Tetragonal Lu3ScIn4 from first principles

Lu3ScIn4 was derived from ScIn (P4/mmm) by replacing 75% of the Sc by Lu in an ordered pattern.

We optimised the atoms and lattice with plane-wave r2SCAN, keeping the symmetry. For comparison we relaxed it with the hybrid HSE06, PBEsol and the machine-learned potential PET-MAD-S 1.6.

Computing times, on virtual CPUs of a shared AMD EPYC server
Method | k-points | One run
r2SCAN | 8×8×8 | 85 s on 1 CPU
PBEsol | 8×8×8 | 60 s on 1 CPU
r2SCAN+SOC | 8×8×8 | 2.1 min on 2 CPUs
HSE06 | 7×7×7 | 54 s on 12 CPUs
PET-MAD-S 1.6 | n/a | under 1 s on 1 CPU
One run is the wall time to compute the 8-atom cell from scratch, at fixed geometry with those k-points, plus any analysis of its bands, orbitals and charges, which differs between methods.

HSE06 tends to make a metal's bands too wide and its moments too large, so a GGA is often nearer to measurement. The density of states is a broadened average over interpolated bands, and can be 20% or more from the value at the Fermi level itself.

data_Lu3ScIn4
_symmetry_space_group_name_H-M 'I4/mmm'
_symmetry_Int_Tables_number 139
_cell_length_a 6.674
_cell_length_b 6.674
_cell_length_c 8.626
_cell_angle_alpha 90
_cell_angle_beta 90
_cell_angle_gamma 90
loop_
_atom_site_label
_atom_site_fract_x
_atom_site_fract_y
_atom_site_fract_z
Lu1 0 0.5 0
Lu2 0 0 0
Sc1 0 0 0.5
In1 0.25 0.25 0.25

At 0 K, r2SCAN finds no imaginary vibration at the zone centre, though HSE06 finds a vibration that is very soft or unstable. Its r2SCAN energy of mixing from ScIn and LuIn in the P4/mmm structure is +6 meV/atom.

Formation energy (eV/atom): r2SCAN gives −0.510, HSE06 gives −0.479, PBEsol gives −0.451, PET-MAD-S 1.6 gives −0.511
Volume per atom (Å³): r2SCAN gives 24.02, HSE06 gives 24.50, PBEsol gives 23.28, PET-MAD-S 1.6 gives 24.10
Bulk modulus (GPa): HSE06 gives 63, PBEsol gives 68, PET-MAD-S 1.6 gives 56
Density of states within 0.4 eV of E_F (states/eV per atom): r2SCAN gives 0.70, HSE06 gives 0.60, PBEsol gives 0.76
Shear modulus (GPa): HSE06 gives 36, PBEsol gives 35, PET-MAD-S 1.6 gives 34
Debye temperature from elasticity (K): HSE06 gives 231, PBEsol gives 226, PET-MAD-S 1.6 gives 224

It has no band gap in r2SCAN, and the states at the Fermi level are mainly Lu d and Sc d. It has none in HSE06 either.